Relaxed structures from a DFT study of interstitial O in CdS (F-43m)

They can include metastable forms and reference structures, such as a clean host or a free molecule. Learned potentials proposed many of the starting structures, and made any amorphous part.

A periodic cell (Cd27OS27, charge -2), relaxed in HSE06:
55
Lattice="-8.8163 0 8.8163 0 8.8163 8.8163 -8.8163 8.8163 0" pbc="T T T"
Cd -2.928 2.929 0.037
Cd -5.895 5.896 0.037
Cd -2.926 0.041 2.929
Cd -0.036 2.93 2.931
Cd -8.781 5.894 2.923
Cd -5.892 8.786 2.925
S -4.406 4.401 4.411
S -7.352 7.348 4.422
S -10.276 10.272 4.427
Cd -5.891 0.045 5.893
Cd -8.784 2.933 5.889
Cd -5.883 5.888 5.884
Cd -0.038 5.895 5.896
Cd -2.925 8.787 5.891
Cd -11.748 11.753 5.887
Cd -8.822 8.811 5.951
S -10.347 7.273 7.287
S -7.295 10.322 7.301
S -7.352 4.417 7.355
S -4.418 7.348 7.355
S -13.208 10.274 7.36
S -10.275 13.204 7.36
Cd -8.816 0.009 8.818
Cd -5.889 2.931 8.784
Cd -2.921 5.895 8.782
Cd -8.815 5.954 8.82
Cd -11.682 8.813 8.812
Cd -5.949 8.81 8.825
Cd -8.817 11.681 8.818
S -13.215 13.22 10.088
S -10.279 4.416 10.282
S -13.211 7.349 10.28
S -16.169 10.277 10.282
S -10.334 10.323 10.338
S -4.422 10.272 10.28
S -7.355 13.204 10.278
S -10.276 16.17 10.28
S -7.278 7.27 10.357
Cd -11.75 5.887 11.749
Cd -8.81 8.812 11.684
Cd -5.884 11.753 11.749
Cd -11.959 11.959 11.956
Cd -14.492 14.494 11.961
S -10.279 7.348 13.214
S -13.225 10.084 13.225
S -7.355 10.275 13.212
S -16.365 13.217 13.238
O -13.229 13.225 13.228
S -10.089 13.221 13.217
S -13.223 16.363 13.23
Cd -14.497 11.955 14.498
Cd -11.962 14.493 14.494
S -10.279 10.277 16.171
S -16.171 16.17 16.174
S -13.233 13.218 16.367

A periodic cell (Cd27OS27, charge +2), relaxed in HSE06:
55
Lattice="-8.8163 0 8.8163 0 8.8163 8.8163 -8.8163 8.8163 0" pbc="T T T"
Cd -5.739 5.796 0.063
Cd -0.274 0.291 0.217
Cd -2.735 0.293 2.678
Cd -5.888 3.042 2.906
Cd -2.905 5.823 2.93
Cd -8.848 11.636 2.918
Cd -8.779 5.889 2.981
Cd -5.837 8.748 2.968
S -4.388 4.391 4.419
S -7.328 7.324 4.434
S -10.312 10.213 4.479
Cd -0.09 5.741 5.752
Cd -2.976 8.753 5.835
Cd -5.839 0.609 5.909
Cd -8.851 3.035 5.873
Cd -2.882 3.022 5.904
Cd -5.875 5.849 5.888
Cd -8.791 8.749 5.926
Cd -5.901 11.676 5.856
Cd -11.685 5.795 6.021
S -4.418 7.323 7.344
S -7.343 4.389 7.374
S -10.267 7.314 7.405
S -7.363 10.252 7.36
S -10.238 13.242 7.401
S -13.093 10.406 7.484
Cd -2.977 5.873 8.786
Cd -5.925 8.754 8.786
Cd -8.793 11.726 8.84
Cd -2.97 11.712 8.788
Cd -5.863 3.015 8.878
Cd -8.83 5.822 8.86
Cd -11.696 8.79 8.881
S -10.298 4.295 10.281
S -13.176 7.314 10.305
S -7.363 7.314 10.303
S -16.104 10.212 10.269
S -10.255 10.286 10.318
S -4.496 10.269 10.267
S -13.176 13.236 10.337
S -7.363 13.276 10.255
S -10.294 16.139 10.29
Cd -6.007 5.736 11.668
Cd -8.819 8.789 11.756
Cd -11.734 11.725 11.782
S -10.275 7.315 13.21
S -13.216 10.25 13.21
S -7.417 10.4 13.155
S -16.223 13.063 13.17
S -10.317 13.27 13.213
S -13.624 15.969 13.683
O -14.887 15.185 14.487
S -15.702 15.963 15.746
S -10.308 10.265 16.08
S -13.237 13.118 16.151

A periodic cell (Cd27OS27, charge +1, net moment 1 μB), relaxed in DD-RSH-CAM:
55
Lattice="-8.8163 0 8.8163 0 8.8163 8.8163 -8.8163 8.8163 0" pbc="T T T"
S -4.451 4.462 4.351
S -7.331 7.321 4.397
S -10.323 9.744 4.449
O -10.277 11.267 4.409
Cd -5.881 0.031 5.873
Cd -5.894 5.875 5.894
Cd -2.947 8.811 5.888
Cd -3.085 3.259 6.025
Cd -8.598 8.638 6.116
S -13.178 10.315 7.304
S -7.343 4.382 7.358
S -10.31 7.31 7.38
S -4.417 7.333 7.36
S -7.32 10.331 7.388
S -10.228 13.279 7.393
Cd -8.834 0.034 8.823
Cd -14.699 5.912 8.822
Cd -8.809 5.866 8.813
Cd -11.747 8.848 8.822
Cd -5.882 8.809 8.823
Cd -14.696 11.72 8.821
Cd -11.77 14.692 8.836
Cd -8.82 11.77 8.87
S -10.353 4.456 10.254
S -7.344 7.329 10.287
S -13.249 7.399 10.274
S -16.212 10.315 10.338
S -10.28 10.28 10.3
S -4.447 10.331 10.262
S -13.233 13.198 10.286
S -7.345 13.255 10.29
S -10.274 16.141 10.275
Cd -3.177 8.64 11.541
Cd -8.68 3.249 11.619
Cd -11.777 5.958 11.74
Cd -14.699 8.85 11.772
Cd -8.812 8.81 11.756
Cd -11.758 11.749 11.762
Cd -5.929 11.767 11.761
Cd -14.69 14.682 11.751
Cd -8.835 14.675 11.772
S -10.288 7.356 13.231
S -13.221 10.281 13.239
S -7.355 10.28 13.225
S -10.289 13.204 13.233
S -16.131 13.272 13.292
S -13.255 16.128 13.251
Cd -8.8 5.958 14.718
Cd -8.82 11.748 14.7
Cd -14.654 11.764 14.7
Cd -11.753 14.665 14.692
S -10.297 10.28 16.163
S -13.235 13.246 16.18
S -16.15 16.218 16.19
Cd -11.761 11.762 17.594

A periodic cell (Cd27OS27), relaxed in DD-RSH-CAM:
55
Lattice="-8.8163 0 8.8163 0 8.8163 8.8163 -8.8163 8.8163 0" pbc="T T T"
Cd -2.987 2.961 0.033
Cd -3.008 0.043 2.969
Cd -5.901 2.976 2.972
Cd -2.934 5.885 2.976
Cd -5.89 8.804 2.965
Cd -8.854 11.734 2.973
S -4.407 4.406 4.44
S -7.354 7.318 4.431
S -10.314 10.258 4.439
Cd -8.857 2.929 5.932
Cd -11.673 5.774 5.902
Cd -5.892 5.863 5.913
Cd -8.823 8.8 5.891
Cd -2.931 8.797 5.905
Cd -5.866 11.744 5.878
Cd -11.742 11.779 5.904
Cd -6.136 0.192 6.149
S -7.336 10.256 7.346
S -10.231 13.216 7.335
S -7.355 4.373 7.379
S -10.282 7.304 7.357
S -4.401 7.315 7.37
S -13.178 10.258 7.372
Cd -14.705 5.906 8.823
Cd -8.827 5.857 8.841
Cd -11.734 8.777 8.849
Cd -5.875 8.798 8.822
Cd -14.725 11.675 8.81
Cd -8.807 11.735 8.819
Cd -11.735 14.648 8.799
Cd -8.958 17.628 8.957
S -13.16 13.062 10.196
S -10.303 4.393 10.315
S -13.223 7.333 10.317
S -7.323 7.298 10.287
S -10.227 10.216 10.289
S -16.197 10.257 10.329
S -4.458 10.295 10.311
S -7.35 13.216 10.283
S -10.378 16.107 10.38
Cd -14.724 14.479 11.584
Cd -11.718 11.671 11.748
Cd -8.758 8.771 11.794
Cd -8.808 14.671 11.766
S -13.077 15.812 12.999
S -13.213 10.251 13.242
S -7.392 10.334 13.241
S -10.254 13.143 13.202
S -16.159 13.175 13.217
S -10.263 7.333 13.254
O -14.398 16.16 13.803
Cd -17.54 14.722 14.688
S -10.331 10.281 16.221
S -13.246 13.231 16.174
S -16.304 16.175 16.338

A periodic cell (Cd27OS27, charge -1, net moment 1 μB), relaxed in DD-RSH-CAM:
55
Lattice="-8.8163 0 8.8163 0 8.8163 8.8163 -8.8163 8.8163 0" pbc="T T T"
Cd -2.919 2.944 0.036
Cd -5.917 5.887 0.042
Cd -2.905 0.081 2.923
Cd -5.909 8.762 2.925
S -4.407 4.398 4.412
S -7.375 7.315 4.413
S -10.244 10.309 4.422
Cd -5.912 0.081 5.897
Cd -5.885 5.877 5.882
Cd -8.828 8.802 5.911
Cd -2.908 8.762 5.895
Cd -11.746 11.757 5.886
S -7.378 4.406 7.334
S -10.34 7.283 7.299
S -7.313 10.285 7.321
S -10.248 13.208 7.341
S -4.415 7.334 7.352
S -13.209 10.289 7.363
Cd -8.817 0.019 8.818
Cd -5.898 2.943 8.783
Cd -8.816 5.923 8.819
Cd -2.9 5.886 8.777
Cd -11.725 8.802 8.807
Cd -5.909 8.802 8.831
Cd -8.817 11.704 8.819
S -13.195 13.208 10.114
S -10.254 4.406 10.304
S -13.216 7.334 10.286
S -7.289 7.281 10.343
S -16.156 10.279 10.289
S -10.317 10.285 10.319
S -4.422 10.29 10.274
S -7.383 13.208 10.297
S -10.285 16.178 10.28
Cd -8.804 8.801 11.725
Cd -11.748 5.877 11.754
Cd -17.594 11.78 11.774
Cd -11.914 11.793 11.814
Cd -5.887 11.758 11.751
Cd -14.491 14.63 11.849
Cd -8.848 14.684 11.752
S -10.256 7.315 13.225
S -13.225 10.105 13.227
S -7.387 10.31 13.216
S -10.284 13.218 13.2
O -13.225 13.292 13.225
S -13.223 16.395 13.227
S -16.165 13.215 13.254
Cd -14.536 11.793 14.638
Cd -11.958 14.632 14.605
Cd -8.857 11.782 14.677
Cd -17.601 14.683 14.7
S -10.292 10.28 16.165
S -16.163 16.178 16.174
S -13.253 13.21 16.339

A periodic cell (Cd27OS27, charge -2), relaxed in DD-RSH-CAM:
55
Lattice="-8.8163 0 8.8163 0 8.8163 8.8163 -8.8163 8.8163 0" pbc="T T T"
Cd -2.927 2.928 0.036
Cd -5.896 5.896 0.036
Cd -2.926 0.04 2.929
Cd -0.036 2.929 2.93
Cd -8.782 5.894 2.923
Cd -5.892 8.786 2.924
S -4.406 4.401 4.411
S -7.353 7.349 4.422
S -10.276 10.272 4.427
Cd -5.891 0.044 5.893
Cd -8.784 2.932 5.889
Cd -5.882 5.888 5.884
Cd -0.037 5.895 5.897
Cd -2.924 8.787 5.892
Cd -11.748 11.752 5.887
Cd -8.822 8.811 5.952
S -10.353 7.268 7.282
S -7.289 10.329 7.294
S -7.352 4.418 7.355
S -4.418 7.349 7.356
S -13.208 10.274 7.36
S -10.275 13.204 7.36
Cd -8.816 0.009 8.818
Cd -5.889 2.931 8.784
Cd -2.921 5.895 8.783
Cd -8.815 5.954 8.82
Cd -11.681 8.813 8.812
Cd -5.949 8.81 8.825
Cd -8.817 11.68 8.818
S -13.215 13.22 10.088
S -10.278 4.417 10.282
S -13.211 7.35 10.28
S -16.169 10.277 10.282
S -10.34 10.33 10.345
S -4.422 10.272 10.28
S -7.356 13.204 10.278
S -10.275 16.171 10.279
S -7.273 7.265 10.362
Cd -11.75 5.887 11.749
Cd -8.81 8.812 11.684
Cd -5.884 11.752 11.749
Cd -11.968 11.967 11.966
Cd -14.484 14.485 11.97
S -10.279 7.349 13.213
S -13.225 10.084 13.225
S -7.355 10.275 13.211
S -16.365 13.217 13.237
O -13.229 13.225 13.228
S -10.088 13.221 13.217
S -13.223 16.363 13.23
Cd -14.488 11.963 14.489
Cd -11.97 14.484 14.486
S -10.279 10.277 16.171
S -16.172 16.171 16.174
S -13.233 13.218 16.367

A periodic cell (Cd27OS27, charge +2), relaxed in DD-RSH-CAM:
55
Lattice="-8.8163 0 8.8163 0 8.8163 8.8163 -8.8163 8.8163 0" pbc="T T T"
Cd -5.734 5.795 0.066
Cd -0.264 0.269 0.201
Cd -2.751 0.272 2.687
Cd -5.891 3.045 2.902
Cd -2.904 5.823 2.93
Cd -8.845 11.626 2.918
Cd -8.779 5.889 2.981
Cd -5.837 8.745 2.969
S -4.386 4.392 4.418
S -7.328 7.322 4.435
S -10.318 10.208 4.48
Cd -0.08 5.752 5.753
Cd -2.979 8.75 5.832
Cd -5.843 0.616 5.914
Cd -8.854 3.038 5.868
Cd -5.873 5.846 5.889
Cd -8.792 8.747 5.925
Cd -5.903 11.675 5.855
Cd -11.691 11.84 5.905
Cd -11.685 5.793 6.024
S -4.417 7.323 7.344
S -7.343 4.389 7.374
S -10.268 7.315 7.406
S -7.366 10.254 7.36
S -10.232 13.252 7.398
S -13.088 10.418 7.488
Cd -2.978 5.868 8.785
Cd -5.928 8.751 8.785
Cd -8.796 11.729 8.837
Cd -2.968 11.7 8.788
Cd -8.829 5.819 8.861
Cd -11.699 8.794 8.878
Cd -14.675 11.835 8.886
S -7.366 13.281 10.25
S -10.299 4.292 10.282
S -13.175 7.317 10.305
S -7.365 7.315 10.307
S -16.1 10.206 10.262
S -10.257 10.293 10.316
S -4.503 10.266 10.269
S -13.177 13.245 10.344
S -10.297 16.133 10.287
Cd -6.004 5.746 11.681
Cd -8.821 8.793 11.755
Cd -11.736 11.725 11.78
S -7.422 10.408 13.149
S -10.273 7.317 13.21
S -13.217 10.252 13.208
S -16.225 13.067 13.17
S -10.321 13.275 13.208
S -13.646 15.966 13.708
O -14.877 15.194 14.498
S -15.678 15.961 15.725
S -10.305 10.259 16.072
S -13.237 13.116 16.152

A periodic cell (Cd27OS27), relaxed in HSE06:
55
Lattice="-8.8163 0 8.8163 0 8.8163 8.8163 -8.8163 8.8163 0" pbc="T T T"
Cd -2.912 5.793 2.944
O -1.474 2.652 3.835
S -4.451 4.399 4.417
S -7.372 7.374 4.375
S -10.655 10.13 4.65
Cd -0.047 5.823 5.831
Cd -5.901 5.917 5.839
Cd -8.78 8.883 5.85
Cd -3.168 2.982 6.068
S -7.372 4.437 7.302
S -10.347 7.431 7.257
S -4.418 7.358 7.318
S -7.334 10.329 7.323
S -10.325 13.2 7.343
S -13.382 10.218 7.436
Cd -8.818 6.024 8.676
Cd -11.728 2.951 8.812
Cd -5.96 2.975 8.819
Cd -2.958 5.892 8.789
Cd -11.806 8.799 8.833
Cd -0.043 8.8 8.781
Cd -5.856 8.866 8.783
Cd -8.835 11.756 8.81
Cd -5.902 14.688 8.812
S -10.269 4.549 10.11
S -7.347 7.392 10.232
S -13.229 7.286 10.302
S -16.181 10.241 10.255
S -10.315 10.277 10.263
S -4.397 10.297 10.278
S -13.255 13.232 10.251
S -7.368 13.208 10.288
S -10.32 16.156 10.276
Cd -8.609 3.204 11.466
Cd -5.89 5.922 11.698
Cd -3.045 8.726 11.733
Cd -14.673 8.808 11.726
Cd -8.841 8.814 11.726
Cd -11.775 11.774 11.717
Cd -8.834 14.701 11.738
Cd -5.889 11.743 11.751
S -10.297 7.324 13.197
S -13.225 10.284 13.193
S -7.379 10.273 13.207
S -10.313 13.229 13.2
S -16.108 13.268 13.203
S -13.303 16.128 13.25
Cd -11.754 8.815 14.657
Cd -5.971 8.784 14.699
Cd -14.663 11.783 14.661
Cd -8.835 11.77 14.664
Cd -11.785 14.685 14.684
S -10.296 10.281 16.133
S -13.229 13.22 16.171
S -16.232 16.1 16.159

A periodic cell (Cd27OS27), relaxed in DD-RSH-CAM:
55
Lattice="-8.8163 0 8.8163 0 8.8163 8.8163 -8.8163 8.8163 0" pbc="T T T"
Cd -5.875 5.871 0.021
Cd -2.907 0.072 2.898
Cd -5.871 2.94 2.961
Cd -2.896 5.823 2.985
Cd -8.803 5.886 2.958
Cd -5.846 8.803 2.98
S -7.336 7.341 4.444
O -9.714 11.454 4.405
S -4.403 4.383 4.454
S -10.513 10.136 4.766
Cd -8.781 2.956 5.895
Cd -11.746 5.872 5.903
Cd -5.853 5.891 5.9
Cd -14.711 8.796 5.925
Cd -8.821 14.606 5.85
Cd -8.789 8.733 5.988
Cd -11.934 11.786 6.099
S -7.334 10.304 7.342
S -7.314 4.412 7.379
S -10.31 7.313 7.423
S -4.378 7.36 7.359
S -10.293 13.214 7.389
S -13.315 10.218 7.503
Cd -11.721 2.963 8.784
Cd -8.759 5.922 8.827
Cd -17.604 8.809 8.795
Cd -5.843 8.866 8.797
Cd -8.815 11.746 8.833
Cd -11.719 14.732 8.839
Cd -11.763 8.783 8.904
Cd -14.703 11.786 8.899
S -10.265 4.451 10.228
S -7.289 7.391 10.287
S -16.142 10.245 10.312
S -10.269 10.271 10.32
S -4.385 10.331 10.272
S -7.347 13.21 10.311
S -13.184 13.253 10.309
S -10.252 16.19 10.309
S -13.221 7.284 10.356
Cd -8.538 3.207 11.56
Cd -5.735 6.024 11.758
Cd -8.79 8.81 11.778
Cd -11.73 11.77 11.771
S -10.258 7.323 13.239
S -13.193 10.283 13.237
S -15.984 13.364 13.21
S -7.325 10.274 13.254
S -10.265 13.228 13.252
S -13.128 16.254 13.279
Cd -11.719 8.815 14.691
Cd -14.684 11.768 14.67
S -10.253 10.283 16.163
S -13.225 13.221 16.169
S -16.182 16.104 16.167

A periodic cell (Cd27OS27, charge +1, atomic moments summing to 0.7 μB), relaxed in r2SCAN:
55
Lattice="-8.8163 0 8.8163 0 8.8163 8.8163 -8.8163 8.8163 0" pbc="T T T"
Cd -5.88 5.872 0.035
Cd -2.777 0.194 2.72
Cd -5.877 2.983 2.929
Cd -8.78 5.886 2.933
S -4.406 4.41 4.399
S -7.329 7.338 4.403
S -10.259 10.289 4.413
Cd -2.965 2.93 5.851
Cd -8.802 2.951 5.889
Cd -5.871 5.882 5.877
Cd -0.072 5.86 5.896
Cd -8.788 8.808 5.859
Cd -5.881 11.712 5.872
Cd -11.59 5.655 6.071
S -4.402 7.348 7.336
S -13.25 10.228 7.296
S -7.371 10.283 7.346
S -7.317 4.394 7.352
S -10.262 7.359 7.352
S -10.349 13.197 7.359
Cd -11.738 2.938 8.811
Cd -8.817 5.86 8.789
Cd -2.963 5.896 8.817
Cd -17.618 8.832 8.82
Cd -11.785 8.795 8.809
Cd -5.875 8.825 8.762
Cd -14.642 11.756 8.813
Cd -8.851 11.754 8.807
S -7.41 7.413 10.223
S -4.446 10.309 10.248
S -10.273 4.398 10.278
S -13.224 7.329 10.29
S -16.132 10.286 10.273
S -10.347 10.297 10.259
S -7.367 13.203 10.27
S -13.252 13.273 10.334
S -10.245 16.142 10.256
Cd -6.221 5.727 11.588
Cd -8.813 2.92 11.731
Cd -11.747 5.874 11.748
Cd -8.893 8.84 11.732
Cd -14.687 8.817 11.752
Cd -11.783 11.761 11.764
S -10.29 7.34 13.222
S -13.219 10.272 13.227
S -7.399 10.322 13.154
S -10.243 13.192 13.195
S -12.699 16.106 13.17
O -14.267 16.161 13.229
S -16.221 13.172 13.278
Cd -11.745 8.822 14.694
Cd -6.194 8.966 14.838
S -10.269 10.282 16.162
S -13.263 13.183 16.187
S -16.212 16.098 16.199
